Relaxed structures from a DFT study of InP (F-43m) with Si on 3.7% of the In sites (7.3×10²⁰ cm⁻³); periodic array of neutral dopants, at the undoped r2SCAN+rVV10 lattice

They can include metastable forms, forms that only their symmetry keeps from distorting, and reference structures, such as a clean host or a free molecule. Many lattices were held, and may come from another functional.

A doped cell (In26SiP27), relaxed in r2SCAN on the undoped crystal's lattice:
{"group": "F-43m", "cell": {"a": 17.657}, "sites": [["In", "16e", 0.1667, 0.1667, 0.3333], ["In", "16e", 0.1669, 0.1669, 0.6669], ["In", "24f", 0, 0, 0.3336], ["In", "48h", 0.0005, 0.1653, 0.1653], ["P", "4c", 0.25, 0.25, 0.25], ["P", "16e", 0.0758, 0.0758, 0.9242], ["P", "16e", 0.0835, 0.0835, 0.5835], ["P", "24g", 0.0828, 0.25, 0.75], ["P", "48h", 0.0832, 0.0832, 0.2501], ["Si", "4a", 0, 0, 0]]}
